Crystal record: Au2HgSnS3Te (Cm)

This crystal was derived from Ag2CdSnS3Te (Cm) by replacing Ag by Au, then replacing Cd by Hg.

We optimised the atoms and lattice with plane-wave r2SCAN in our DFT code, keeping the symmetry. For comparison we relaxed it with PBEsol (our DFT code) and the machine-learned potential PET-MAD-S 1.6.

Computing times, on virtual CPUs of a shared AMD EPYC server
Method | k-points | One run
r2SCAN (our DFT code) | 7×7×6 | 4 min on 1 CPU
PBEsol (our DFT code) | 7×7×6 | 2.6 min on 1 CPU
r2SCAN+SOC (our DFT code) | 7×7×6 | 7 min on 4 CPUs
HSE06 (VASP) | 6×6×6 | not given
PET-MAD-S 1.6 | n/a | under 1 s on 1 CPU
One run is the wall time to compute the 8-atom cell from scratch, at fixed geometry with those k-points, plus any analysis of its bands, orbitals and charges, which differs between methods. HSE06 (VASP) takes its exact exchange from every second k-point along each axis.

The formation energy's elemental references include the S8 molecule. The density of states is a broadened average over interpolated bands, and can be 20% or more from the value at the Fermi level itself.

Formation energy (eV/atom): r2SCAN gives −0.160, PBEsol gives −0.102, PET-MAD-S 1.6 gives −0.165
Volume per atom (Å³): r2SCAN gives 27.07, PBEsol gives 25.57, PET-MAD-S 1.6 gives 26.81
Bulk modulus (GPa): PET-MAD-S 1.6 gives 25
Density of states at E_F (states/eV per atom): r2SCAN gives 0.06, PBEsol gives 0.14

It has no band gap in r2SCAN, and the states at the Fermi level are mainly Te p, S p and Au d. BEEF-vdW in the program VASP disagrees on the volume per atom, giving 29.17 Å³.

At 0 K, r2SCAN finds a vibration that is very soft or unstable.

The crystal is monoclinic (Cm). Its primitive cell in JSON:
{"lattice_angstrom": [[4.3998, -4.058, -0.0754], [4.3998, 4.058, -0.0754], [-4.4515, 0.0, 6.1413]], "species": ["S", "S", "S", "Au", "Au", "Hg", "Sn", "Te"], "fractional": [[0.1739, 0.1739, 0.3103], [0.3664, 0.8765, 0.755], [0.8765, 0.3664, 0.755], [0.7497, 0.1218, 0.0372], [0.1218, 0.7497, 0.0372], [0.5956, 0.5956, 0.5301], [0.0483, 0.0483, 0.5255], [0.654, 0.654, 0.2172]]}